Relaxed structures: Hf4N3

Films of Hf4N3 with (100) faces were cut to different thicknesses. Each has the bulk's composition, and bare surfaces. The in-plane lattice was held at the bulk's, and all atoms relaxed.

The (100) surface of Hf4N3 (I4/mmm), 4.5 Å film, relaxed in PBEsol (VASP):
14
Lattice="9.0232 0 0 0 4.4796 0 0 0 15.2438" pbc="T T F"
N 2.231 0 6.382
N 6.792 0 6.382
N 4.512 2.24 6.418
Hf 0 0 6.55
Hf 4.512 0 6.584
Hf 2.36 2.24 6.609
Hf 6.663 2.24 6.609
Hf 2.152 0 8.635
Hf 6.871 0 8.635
Hf 0 2.24 8.66
Hf 4.512 2.24 8.694
N 0 0 8.826
N 2.281 2.24 8.862
N 6.743 2.24 8.862

The (100) surface of Hf4N3 (I4/mmm), 6.7 Å film, relaxed in PBEsol (VASP):
21
Lattice="9.0232 0 0 0 4.4796 0 0 0 17.4876" pbc="T T F"
N 2.241 0 6.391
N 6.783 0 6.391
N 4.512 2.24 6.36
Hf 4.512 0 6.527
Hf 0 0 6.614
Hf 2.377 2.24 6.63
Hf 6.646 2.24 6.63
N 0 0 8.744
Hf 2.263 0 8.744
Hf 6.761 0 8.744
Hf 0 2.24 8.744
N 2.26 2.24 8.744
Hf 4.512 2.24 8.744
N 6.763 2.24 8.744
Hf 0 0 10.874
Hf 2.377 2.24 10.858
Hf 6.646 2.24 10.858
Hf 4.512 0 10.961
N 2.241 0 11.096
N 6.783 0 11.096
N 4.512 2.24 11.127

The (100) surface of Hf4N3 (I4/mmm), 9.0 Å film, relaxed in PBEsol (VASP):
28
Lattice="9.0232 0 0 0 4.4796 0 0 0 19.7314" pbc="T T F"
N 2.248 0 6.411
N 6.775 0 6.411
N 4.512 2.24 6.434
Hf 0 0 6.569
Hf 4.512 0 6.597
Hf 2.381 2.24 6.623
Hf 6.642 2.24 6.623
N 0 0 8.704
Hf 0 2.24 8.696
N 2.256 2.24 8.747
N 6.768 2.24 8.747
Hf 2.194 0 8.765
Hf 6.83 0 8.765
Hf 4.512 2.24 8.789
Hf 0 0 10.943
N 2.256 0 10.984
Hf 4.512 0 11.035
N 6.767 0 10.984
Hf 2.318 2.24 10.966
N 4.512 2.24 11.028
Hf 6.705 2.24 10.966
Hf 2.131 0 13.108
Hf 6.892 0 13.108
Hf 0 2.24 13.134
Hf 4.512 2.24 13.163
N 0 0 13.297
N 2.264 2.24 13.32
N 6.76 2.24 13.32

The (100) surface of Hf4N3 (I4/mmm), 11.2 Å film, relaxed in PBEsol (VASP):
35
Lattice="9.0232 0 0 0 4.4796 0 0 0 21.9753" pbc="T T F"
N 2.238 0 6.408
N 6.786 0 6.408
N 4.512 2.24 6.4
Hf 0 0 6.598
Hf 4.512 0 6.57
Hf 2.378 2.24 6.623
Hf 6.646 2.24 6.623
Hf 0 2.24 8.732
N 0 0 8.757
Hf 2.199 0 8.761
Hf 6.824 0 8.761
N 2.261 2.24 8.765
Hf 4.512 2.24 8.755
N 6.762 2.24 8.765
Hf 0 0 10.988
N 2.248 0 10.988
Hf 4.512 0 10.988
N 6.775 0 10.988
Hf 2.363 2.24 10.988
N 4.512 2.24 10.988
Hf 6.661 2.24 10.988
N 0 0 13.218
Hf 2.199 0 13.215
Hf 6.824 0 13.215
Hf 0 2.24 13.243
N 2.261 2.24 13.21
Hf 4.512 2.24 13.22
N 6.762 2.24 13.21
Hf 0 0 15.377
Hf 4.512 0 15.405
Hf 2.378 2.24 15.352
Hf 6.646 2.24 15.352
N 2.238 0 15.567
N 6.786 0 15.567
N 4.512 2.24 15.575
